RuCo3Si8 (R-3m)

The starting structure is that of CoSi2 (Fm-3m), with 1/4 of the Co replaced by Ru in one ordered arrangement.

The geometry is from PBE (420 eV cutoff) under symmetry constraints. Values from the machine-learned potential PET-OMat-S follow a separate relaxation.

Computing times, on virtual CPUs of a shared Intel Xeon (Granite Rapids) server
Method | k-points | One run
PBE | 10×10×10 | 3 min on 1 CPU
r2SCAN | 10×10×10 | 4.6 min on 1 CPU
PET-OMat-S | n/a | under 1 s on 1 CPU
One run is the wall time to compute the 12-atom cell from scratch, at fixed geometry with those k-points, plus any analysis of its bands, orbitals and charges, which differs between methods.

A machine-learned potential finds that this structure, once disturbed, distorts and gains at least 13 meV per atom. The density of states is a broadened average over interpolated bands, and can be 20% or more from the value at the Fermi level itself. The properties listed below are for a state with no moment on Co.

Property | PBE | PET-OMat-S
Formation energy (eV/atom) | −0.416 | −0.398
Volume per atom (Å³) | 13.39 | 13.42
Bulk modulus (GPa) | n/a | 159
Density of states within 0.4 eV of E_F (states/eV per atom) | 0.36 | n/a

It has no band gap in PBE.

At 0 K, PET-OMat-S finds it unstable, with imaginary vibration in a supercell of 48 atoms (down to 143i cm⁻¹).

data_RuCo3Si8
_symmetry_space_group_name_H-M 'R-3m'
_symmetry_Int_Tables_number 166
_cell_length_a 3.788
_cell_length_b 3.788
_cell_length_c 38.792
_cell_angle_alpha 90
_cell_angle_beta 90
_cell_angle_gamma 120
loop_
_atom_site_label
_atom_site_fract_x
_atom_site_fract_y
_atom_site_fract_z
Si1 0 0 0.3133
Si2 0 0 0.0596
Si3 0 0 0.1952
Si4 0 0 0.4343
Co1 0 0 0.2535
Co2 0 0 0
Ru1 0 0 0.5